Relaxed structures: ZrTiTa2Si8

One point defect at a time was put into ZrTiTa2Si8: Ta vacancy; Zr-on-Ta antisite; H interstitial. The perfect cell has 36 atoms. Its lattice was held, and the atoms relaxed.

ZrTiTa2Si8 (Amm2), relaxed in r2SCAN:
{"group": "Amm2", "cell": {"a": 7.191, "b": 3.58, "c": 14.113}, "sites": [["Si", "2a", 0, 0, 0.4422], ["Si", "2a", 0, 0, 0.7477], ["Si", "2b", 0.5, 0, 0.4438], ["Si", "2b", 0.5, 0, 0.754], ["Si", "4c", 0.2412, 0, 0.556], ["Si", "4c", 0.2462, 0, 0.2507], ["Ta", "4c", 0.2479, 0, 0.8928], ["Ti", "2a", 0, 0, 0.1081], ["Zr", "2b", 0.5, 0, 0.1052]]}

ZrTiTa2Si8 (started in Amm2), relaxed in PBEsol (doubtful: it relaxed to a cell whose proportions differ from the given one's by over 8%):
{"group": "C2", "cell": {"a": 3.576, "b": 13.85, "c": 7.2, "beta": 90.0}, "sites": [["Si", "2a", 0, 0.253, 0], ["Si", "2a", 0, 0.5584, 0], ["Si", "2b", 0, 0.2462, 0.5], ["Si", "2b", 0, 0.5579, 0.5], ["Si", "4c", 0, 0.441, 0.2413], ["Si", "4c", 0.0001, 0.7501, 0.754], ["Ta", "4c", 0.0002, 0.106, 0.7533], ["Ti", "2a", 0, 0.894, 0], ["Zr", "2b", 0, 0.8963, 0.5]]}

A neutral Ta vacancy in ZrTiTa2Si8 (Amm2), 36-atom cell, relaxed in r2SCAN:
35
Lattice="-7.1914 3.5802 0 0 -5.3703 -7.0564 0 -5.3703 7.0564" pbc="T T T"
Ti -7.17 -1.792 -5.559
Si -0.001 -7.161 -3.553
Si -0.016 -3.579 -3.562
Si -1.768 -5.369 -3.542
Si -3.598 -3.584 -3.462
Si -5.445 -1.786 -3.519
Si -1.775 -1.732 -3.409
Ta -1.793 -7.15 -1.501
Ta -5.413 -3.589 -1.472
Ta -1.764 -3.59 -1.5
Ta -5.43 0.013 -1.487
Si -0.065 -9.072 -0.944
Si -3.558 -1.713 -0.861
Si -0.086 -1.641 -0.938
Si -7.189 -1.802 -0.758
Si -3.591 -5.357 -0.739
Si -1.721 -8.963 0.702
Si -1.728 -1.775 0.702
Si -5.471 1.791 0.684
Si -5.496 -5.351 0.752
Si -1.736 -5.375 0.828
Si -5.423 -1.811 0.789
Zr -3.594 -7.155 1.501
Zr -3.571 -3.593 1.509
Ti -0.006 -3.601 1.541
Zr -3.61 0.007 1.46
Ti -0.016 -7.14 1.551
Si -5.418 -3.582 3.537
Si -5.397 -0.003 3.532
Si -0.023 -5.37 3.603
Si -1.771 -3.639 3.647
Si -3.574 -1.784 3.575
Si -3.568 -5.373 3.679
Ta -5.375 -1.794 5.56
Si -3.532 -3.681 6.203

A neutral Ta vacancy in ZrTiTa2Si8 (Amm2), 36-atom cell, relaxed in PBEsol (doubtful: it relaxed to a cell whose proportions differ from the given one's by over 8%):
35
Lattice="-7.1998 3.5756 0 0 -5.3634 -6.9248 0 -5.3634 6.9248" pbc="T T T"
Ti -7.181 -1.791 -5.479
Si -0.001 -7.154 -3.497
Si -1.768 -5.362 -3.486
Si -0.02 -3.573 -3.508
Si -5.456 -1.785 -3.462
Si -3.602 -3.579 -3.4
Si -1.778 -1.73 -3.349
Ta -1.787 -7.141 -1.453
Ta -1.761 -3.585 -1.453
Ta -5.427 -3.586 -1.426
Ta -5.452 0.018 -1.444
Si -0.074 -9.073 -0.94
Si -3.554 -1.7 -0.877
Si -0.099 -1.626 -0.941
Si -3.594 -5.35 -0.751
Si -7.196 -1.799 -0.754
Si -1.725 -8.952 0.733
Si -1.731 -1.771 0.731
Si -5.476 1.787 0.705
Si -5.5 -5.345 0.78
Si -5.428 -1.807 0.818
Si -1.739 -5.368 0.855
Zr -3.614 0.008 1.416
Zr -3.6 -7.147 1.456
Ti -0.017 -7.129 1.498
Zr -3.574 -3.587 1.462
Ti -0.003 -3.597 1.489
Si -0.02 -5.363 3.533
Si -5.425 -3.577 3.459
Si -3.572 -1.782 3.502
Si -5.404 -0.002 3.457
Si -3.573 -5.366 3.614
Si -1.773 -3.634 3.576
Ta -5.373 -1.795 5.474
Si -3.521 -3.69 6.051

A neutral Zr-on-Ta antisite in ZrTiTa2Si8 (Amm2), 36-atom cell, relaxed in r2SCAN:
36
Lattice="-7.1914 3.5802 0 0 -5.3703 -7.0564 0 -5.3703 7.0564" pbc="T T T"
Ti -7.188 -1.79 -5.537
Si 0 -7.161 -3.569
Si -7.19 -0.001 -3.564
Si -1.77 -5.371 -3.533
Si -3.594 -3.58 -3.48
Si -5.424 -1.789 -3.526
Ta -1.785 -7.15 -1.517
Ta -5.408 -3.58 -1.522
Ta -1.782 -3.591 -1.516
Ta -5.404 -0.013 -1.512
Si -3.599 -5.367 -0.797
Si -7.176 -5.335 -0.791
Si -7.188 -1.793 -0.817
Si -3.614 -1.824 -0.776
Si -7.167 1.758 -0.791
Si -1.738 -8.926 0.798
Si -5.453 -5.363 0.803
Si -1.736 -5.37 0.783
Si -5.458 -1.799 0.798
Si -1.732 -1.815 0.796
Si -5.455 1.791 0.824
Zr -3.601 -7.153 1.476
Ti -7.185 -3.577 1.515
Zr -3.599 -3.585 1.48
Ti -7.183 -0.005 1.509
Zr -3.597 -0.003 1.477
Si -1.766 -7.17 3.519
Si -5.421 -3.58 3.541
Si -1.768 -3.572 3.52
Si -7.184 -1.789 3.483
Si -5.418 0 3.529
Si -3.614 -5.371 3.565
Si -3.597 -1.789 3.58
Ta -5.414 -1.777 5.545
Zr -1.787 -5.37 5.599
Si -3.623 -3.549 6.282

A neutral Zr-on-Ta antisite in ZrTiTa2Si8 (Amm2), 36-atom cell, relaxed in PBEsol (doubtful: it relaxed to a cell whose proportions differ from the given one's by over 8%):
36
Lattice="-7.1998 3.5756 0 0 -5.3634 -6.9248 0 -5.3634 6.9248" pbc="T T T"
Ti -7.196 -1.787 -5.458
Si 0 -7.152 -3.51
Si -1.77 -5.364 -3.473
Si -5.431 -1.788 -3.47
Si -7.199 0 -3.506
Si -3.598 -3.575 -3.418
Ta -1.776 -7.145 -1.47
Ta -5.422 -3.575 -1.476
Ta -1.778 -3.582 -1.469
Ta -5.415 -0.01 -1.468
Si -3.602 -5.362 -0.805
Si -7.186 -5.335 -0.789
Si -7.196 -1.789 -0.81
Si -3.618 -1.817 -0.788
Si -7.178 1.761 -0.791
Si -1.74 -8.92 0.824
Si -5.459 -5.358 0.83
Si -1.738 -5.363 0.812
Si -5.462 -1.795 0.826
Si -1.734 -1.807 0.822
Si -5.46 1.789 0.844
Zr -3.606 -7.145 1.427
Zr -3.603 -3.579 1.43
Zr -3.602 -0.002 1.432
Ti -7.194 -3.573 1.459
Ti -7.191 -0.005 1.455
Si -1.768 -7.16 3.445
Si -1.769 -3.568 3.445
Si -7.194 -1.787 3.41
Si -3.617 -5.364 3.494
Si -5.429 -3.575 3.462
Si -3.6 -1.788 3.511
Si -5.426 0 3.454
Zr -1.786 -5.364 5.502
Ta -5.428 -1.777 5.457
Si -3.625 -3.547 6.137

A neutral H interstitial in ZrTiTa2Si8 (Amm2), 36-atom cell, relaxed in r2SCAN:
37
Lattice="-7.1914 3.5802 0 0 -5.3703 -7.0564 0 -5.3703 7.0564" pbc="T T T"
Ti -0.02 -5.366 -5.517
Si -0.033 -7.159 -3.55
Si -1.795 -5.366 -3.508
Si -3.623 -3.587 -3.453
Si -0.021 -3.581 -3.547
Si -5.466 -1.809 -3.479
Si -1.793 -1.787 -3.503
Ta -1.816 -7.154 -1.511
Ta -5.441 -3.582 -1.499
Ta -1.808 -3.574 -1.5
Ta -5.438 -0.001 -1.492
Si -0.054 -8.946 -0.872
Si -3.619 -5.365 -0.803
Si -0.026 -5.371 -0.806
Si -3.62 -1.795 -0.755
Si -0.022 -1.793 -0.782
Si -5.517 -5.37 0.712
Si -1.749 -8.945 0.798
Si -1.762 -5.37 0.785
Si -5.489 -1.786 0.814
Si -1.761 -1.795 0.823
Si -5.485 1.786 0.822
Zr -3.635 -7.15 1.519
Ti -0.017 -7.159 1.542
Zr -3.641 -3.594 1.522
Zr -3.62 0.003 1.503
Ti -0.03 -3.585 1.556
H -4.351 -5.373 2.13
Si -0.027 -5.37 3.513
Si -5.464 -3.561 3.58
Si -1.805 -3.589 3.556
Si -3.626 -1.781 3.602
Si -5.447 0.001 3.556
Si -3.595 -5.374 3.709
Ta -1.79 -5.383 5.583
Ta -5.434 -1.786 5.562
Si -3.62 -3.58 6.297

A neutral H interstitial in ZrTiTa2Si8 (Amm2), 36-atom cell, relaxed in PBEsol (doubtful: it relaxed to a cell whose proportions differ from the given one's by over 8%):
37
Lattice="-7.1998 3.5756 0 0 -5.3634 -6.9248 0 -5.3634 6.9248" pbc="T T T"
Ti -0.022 -5.36 -5.442
Si -0.032 -7.148 -3.494
Si -1.794 -5.357 -3.452
Si -0.019 -3.576 -3.493
Si -3.626 -3.577 -3.391
Si -5.473 -1.804 -3.426
Si -1.79 -1.787 -3.449
Ta -1.812 -7.142 -1.464
Ta -5.457 -3.577 -1.452
Ta -1.797 -3.57 -1.454
Ta -5.456 -0.002 -1.445
Si -0.06 -8.932 -0.88
Si -3.619 -5.356 -0.818
Si -0.026 -5.364 -0.795
Si -3.623 -1.793 -0.764
Si -0.019 -1.792 -0.771
Si -5.533 -5.363 0.706
Si -1.751 -8.932 0.823
Si -1.763 -5.364 0.817
Si -5.492 -1.784 0.842
Si -1.765 -1.794 0.852
Si -5.489 1.784 0.851
Zr -3.64 -7.136 1.469
Ti -0.017 -7.148 1.485
Zr -3.647 -3.595 1.473
Ti -0.029 -3.581 1.5
Zr -3.622 0.003 1.456
H -4.386 -5.367 2.093
Si -0.025 -5.364 3.438
Si -5.471 -3.561 3.503
Si -1.802 -3.583 3.481
Si -3.63 -1.782 3.532
Si -5.454 0.002 3.479
Si -3.588 -5.368 3.653
Ta -1.778 -5.38 5.5
Ta -5.448 -1.783 5.477
Si -3.625 -3.577 6.155
